Computed properties of IrAsI (P3m1)

The starting structure is that of IrTe2 (P-3m1), with Te replaced by equal parts of As and I in one ordered arrangement.

Method
PBE+D3(BJ): plane-wave DFT (GPAW), gave the structure

Computing times, on virtual CPUs of a shared server
Method | k-points | One run
PBE+D3(BJ) (GPAW) | 11×11×7 | 52 s on 2 CPUs
One run is the wall time to compute the 3-atom cell from scratch, at fixed geometry with those k-points, plus any analysis of its bands, orbitals and charges, which differs between methods.

The density of states is a broadened average over interpolated bands, and can be 20% or more from the value at the Fermi level itself. The formation energy's elemental references include the I2 molecule. The Fermi velocity is from interpolated bands, which at times puts it 10 to 20% too low.

Structure
{"space_group": "P3m1 (No. 156)", "abc_angstrom": [3.8, 3.8, 5.35], "angles": [90, 90, 120], "sites": [["As", "1c", 0.6667, 0.3333, 0.7589], ["I", "1a", 0, 0, 0.2806], ["Ir", "1b", 0.3333, 0.6667, 0.9605]]}

Stability
At 0 K, local-orbital optB88-vdW in the program CP2K finds no imaginary vibration at the zone centre.

Properties
Property | PBE+D3(BJ)
Formation energy (eV/atom) | −0.105
Volume per atom (Å³) | 22.31
Density of states at E_F (states/eV per atom) | 0.45
Mean Fermi velocity (10⁵ m/s) | 5.6

It has no band gap in PBE+D3(BJ). Local-orbital optB88-vdW in the program CP2K disagrees on the volume per atom, giving 24.60 Å³.